Relaxed structures: Nb2B3

In Nb2B3, one Nb atom in 20 (12-fold site) was replaced by Ti, Hf or Ta. All runs used one cell of 50 atoms, in which the atoms and the lattice relaxed.

Ti substituting for Nb (12-fold site) in Nb2B3 (C2/c), 1 in 20, relaxed in r2SCAN:
50
Lattice="-3.3036 0 6.2471 6.6094 0 3.1247 1.6518 9.7328 -3.1236" pbc="T T T"
B 3.304 6.523 -0.78
Nb 1.651 8.392 -0.779
Nb 4.958 8.392 -0.782
Nb 0 1.342 0.781
B 1.651 3.209 0.777
Nb 1.652 5.79 0.781
Nb 4.956 5.788 0.782
B -0.001 7.488 0.781
B 3.304 7.485 0.781
B 6.609 7.484 0.782
B -0.017 9.299 0.781
B 3.305 9.289 0.785
B 6.609 9.291 0.782
B 1.653 0.446 2.343
B 4.975 0.453 2.332
B 4.974 2.241 2.333
B 1.653 2.251 2.343
Nb -0.002 3.942 2.344
Nb 3.307 3.942 2.342
Nb 6.609 3.942 2.343
B 0.001 6.524 2.342
B 3.304 6.524 2.344
B 6.61 6.523 2.344
Nb 1.653 8.394 2.343
Nb 4.957 8.396 2.345
Nb 0.001 1.344 3.902
Nb 3.305 1.342 3.905
B -1.667 3.191 3.905
B 1.654 3.209 3.909
B 4.957 3.205 3.905
Nb -1.651 5.788 3.904
Nb 1.653 5.79 3.905
Nb 4.957 5.79 3.905
B 0.001 7.485 3.905
B 3.306 7.488 3.905
B 0 9.289 3.901
B 3.322 9.299 3.905
B -1.668 0.453 5.454
B 1.67 0.453 5.479
B 4.94 0.453 5.479
B -1.667 2.24 5.455
B 1.668 2.24 5.478
B 4.941 2.241 5.478
Nb 0.001 3.94 5.467
Nb 3.306 3.942 5.468
B 3.305 6.523 5.467
Nb 4.957 8.396 5.466
Nb 0 1.344 7.031
Ti 3.305 1.338 7.029
B 1.668 3.191 7.028

Ti substituting for Nb (12-fold site) in Nb2B3 (C2/c), 1 in 20, relaxed in PBEsol:
50
Lattice="-3.2768 0 6.2242 6.5552 0 3.113 1.6384 9.6965 -3.1121" pbc="T T T"
B 3.277 6.494 -0.778
Nb 1.637 8.36 -0.776
Nb 4.917 8.36 -0.779
Nb -0.001 1.339 0.778
B 1.638 3.201 0.775
Nb 1.639 5.765 0.778
Nb 4.915 5.763 0.779
B -0.001 7.457 0.779
B 3.277 7.454 0.778
B 6.555 7.454 0.779
B -0.017 9.264 0.778
B 3.278 9.254 0.782
B 6.555 9.256 0.779
B 1.639 0.445 2.334
B 4.934 0.451 2.324
B 1.639 2.245 2.334
B 4.933 2.236 2.324
Nb -0.002 3.93 2.336
Nb 3.28 3.93 2.333
Nb 6.555 3.93 2.334
B 0.001 6.494 2.334
B 3.277 6.494 2.335
B 6.555 6.494 2.335
Nb 1.639 8.361 2.334
Nb 4.917 8.363 2.336
Nb 0 1.34 3.888
Nb 3.279 1.339 3.891
B -1.653 3.184 3.891
B 1.64 3.201 3.894
B 4.917 3.198 3.891
Nb -1.637 5.763 3.89
Nb 1.639 5.765 3.89
Nb 4.917 5.765 3.891
B 0 7.454 3.891
B 3.279 7.457 3.89
B 0 9.254 3.887
B 3.295 9.264 3.891
B -1.655 0.451 5.435
B -1.654 2.235 5.436
Nb 0.001 3.928 5.446
Nb 3.279 3.93 5.448
B 3.278 6.494 5.447
Nb 4.916 8.363 5.446
B 1.656 0.451 5.458
B 4.899 0.451 5.458
B 1.655 2.235 5.457
B 4.9 2.236 5.458
Nb 0.001 1.34 7.005
Ti 3.278 1.335 7.003
B 1.654 3.184 7.002

Hf substituting for Nb (12-fold site) in Nb2B3 (C2/c), 1 in 20, relaxed in r2SCAN:
50
Lattice="-3.3161 0 6.26 6.6339 0 3.1309 1.658 9.7501 -3.13" pbc="T T T"
B 3.317 6.531 -0.782
Nb 1.665 8.401 -0.784
Nb 4.968 8.401 -0.781
Nb 0.004 1.344 0.787
B 1.659 3.219 0.781
Nb 1.659 5.804 0.782
Nb 4.973 5.802 0.786
B 0.004 7.494 0.78
B 3.314 7.495 0.783
B 6.634 7.494 0.783
B 0.012 9.295 0.781
B 3.315 9.302 0.783
B 6.634 9.3 0.783
B 1.659 0.446 2.348
B 1.659 2.258 2.348
Nb 0.003 3.954 2.346
Nb 3.314 3.954 2.35
B 0.003 6.532 2.347
B 3.315 6.532 2.349
B 6.637 6.532 2.347
Nb 1.659 8.398 2.348
Nb 4.974 8.405 2.345
B 4.969 0.442 2.352
B 4.971 2.256 2.354
Nb 6.633 3.958 2.353
Nb 0.002 1.349 3.903
Nb 3.313 1.344 3.909
B -1.653 3.218 3.912
B 1.658 3.219 3.915
B 4.976 3.218 3.913
Nb -1.655 5.802 3.91
Nb 1.658 5.804 3.913
Nb 4.976 5.806 3.913
B 0.003 7.495 3.913
B 3.314 7.494 3.915
B 0.003 9.302 3.912
B 3.305 9.295 3.914
B -1.648 0.443 5.48
B 1.649 0.443 5.476
B 4.982 0.442 5.475
B -1.649 2.255 5.481
B 1.651 2.255 5.474
B 4.981 2.256 5.473
Nb 0.001 3.956 5.478
Nb 3.318 3.958 5.473
B 3.315 6.532 5.48
Nb 4.977 8.405 5.481
Hf 3.318 1.341 7.043
B 1.654 3.218 7.044
Nb -0.001 1.349 7.053

Hf substituting for Nb (12-fold site) in Nb2B3 (C2/c), 1 in 20, relaxed in PBEsol:
50
Lattice="-3.2893 0 6.2372 6.5799 0 3.1194 1.6446 9.7132 -3.1186" pbc="T T T"
B 3.29 6.502 -0.779
Nb 1.651 8.368 -0.78
Nb 4.929 8.368 -0.778
Nb 0.003 1.34 0.783
B 1.646 3.212 0.778
Nb 1.646 5.778 0.78
Nb 4.932 5.776 0.782
B 0.004 7.463 0.778
B 3.287 7.464 0.78
B 6.58 7.463 0.78
B 0.013 9.26 0.779
B 3.288 9.267 0.78
B 6.58 9.265 0.78
B 1.645 0.445 2.339
B 4.928 0.441 2.343
B 1.645 2.251 2.339
B 4.929 2.25 2.345
Nb 0.003 3.942 2.337
Nb 3.287 3.942 2.341
Nb 6.579 3.946 2.344
B 0.002 6.503 2.338
B 3.288 6.503 2.34
B 6.582 6.503 2.338
Nb 1.645 8.365 2.339
Nb 4.934 8.372 2.337
Nb 0.002 1.345 3.89
Nb 3.287 1.34 3.895
B -1.639 3.211 3.898
B 1.644 3.212 3.9
B 4.935 3.211 3.899
Nb -1.642 5.776 3.896
Nb 1.645 5.778 3.899
Nb 4.935 5.78 3.899
B 0.003 7.464 3.898
B 3.287 7.463 3.901
B 0.002 9.267 3.898
B 3.278 9.26 3.9
B -1.634 0.442 5.46
B 1.635 0.442 5.455
B 4.942 0.441 5.455
B -1.636 2.249 5.462
B 1.637 2.249 5.454
B 4.941 2.25 5.453
Nb 0 3.945 5.458
Nb 3.291 3.946 5.453
B 3.288 6.503 5.46
Nb 4.936 8.372 5.461
Nb -0.001 1.345 7.026
Hf 3.29 1.338 7.017
B 1.64 3.211 7.018

Ta substituting for Nb (12-fold site) in Nb2B3 (C2/c), 1 in 20, relaxed in r2SCAN:
50
Lattice="-3.3067 0 6.2534 6.6153 0 3.1277 1.6534 9.7432 -3.1267" pbc="T T T"
B 3.307 6.527 -0.781
Nb 1.653 8.4 -0.781
Nb 4.962 8.4 -0.782
Nb -0.001 1.344 0.783
B 1.653 3.217 0.782
Nb 1.654 5.799 0.782
Nb 4.961 5.797 0.782
B 0 7.491 0.782
B 3.308 7.491 0.782
B 6.615 7.49 0.783
B -0.003 9.299 0.782
B 3.309 9.297 0.782
B 6.615 9.297 0.783
B 1.654 0.446 2.345
B 4.965 0.447 2.343
B 1.654 2.253 2.345
B 4.965 2.251 2.343
Nb -0.001 3.945 2.346
Nb 3.309 3.945 2.345
Nb 6.615 3.946 2.347
B 0 6.526 2.345
B 3.308 6.526 2.345
B 6.615 6.526 2.346
Nb 1.654 8.4 2.345
Nb 4.962 8.4 2.346
Nb 0.002 1.345 3.908
Nb 3.309 1.344 3.908
B -1.657 3.212 3.909
B 1.655 3.217 3.909
B 4.962 3.217 3.909
Nb -1.653 5.797 3.909
Nb 1.654 5.799 3.908
Nb 4.962 5.798 3.909
B 0 7.491 3.909
B 3.309 7.491 3.909
B -0.001 9.297 3.909
B 3.311 9.299 3.909
B -1.657 0.447 5.47
B 1.658 0.447 5.474
B 4.958 0.447 5.475
B -1.657 2.251 5.47
B 1.658 2.251 5.474
B 4.959 2.251 5.476
Nb 0.001 3.944 5.472
Nb 3.309 3.946 5.472
B 3.308 6.526 5.472
Nb 4.961 8.4 5.473
Nb 0 1.345 7.036
Ta 3.308 1.345 7.036
B 1.658 3.212 7.035

Ta substituting for Nb (12-fold site) in Nb2B3 (C2/c), 1 in 20, relaxed in PBEsol:
50
Lattice="-3.2807 0 6.2313 6.5632 0 3.1166 1.6403 9.7065 -3.1156" pbc="T T T"
B 3.281 6.497 -0.779
Nb 1.64 8.366 -0.778
Nb 4.922 8.366 -0.779
Nb -0.001 1.34 0.78
B 1.64 3.21 0.779
Nb 1.641 5.773 0.78
Nb 4.922 5.772 0.779
B 0 7.46 0.779
B 3.282 7.46 0.779
B 6.563 7.459 0.78
B -0.002 9.263 0.779
B 3.282 9.261 0.779
B 6.563 9.261 0.78
B 1.641 0.445 2.337
B 4.925 0.446 2.335
B 1.641 2.248 2.337
B 4.925 2.246 2.335
Nb 0 3.934 2.338
Nb 3.282 3.934 2.336
Nb 6.563 3.935 2.338
B 0 6.497 2.337
B 3.282 6.497 2.337
B 6.563 6.497 2.338
Nb 1.641 8.367 2.337
Nb 4.923 8.367 2.337
Nb 0.002 1.342 3.894
Nb 3.283 1.34 3.894
B -1.643 3.206 3.895
B 1.642 3.21 3.895
B 4.923 3.209 3.895
Nb -1.64 5.772 3.895
Nb 1.641 5.773 3.895
Nb 4.923 5.773 3.895
B 0 7.46 3.895
B 3.282 7.46 3.895
B 0 9.261 3.895
B 3.284 9.263 3.895
B -1.643 0.446 5.451
B 1.644 0.446 5.454
B 4.92 0.446 5.455
B -1.643 2.246 5.451
B 1.644 2.246 5.454
B 4.921 2.246 5.455
Nb 0.001 3.933 5.453
Nb 3.283 3.935 5.452
B 3.282 6.497 5.453
Nb 4.922 8.367 5.454
Nb -0.001 1.342 7.011
Ta 3.282 1.341 7.011
B 1.644 3.206 7.01
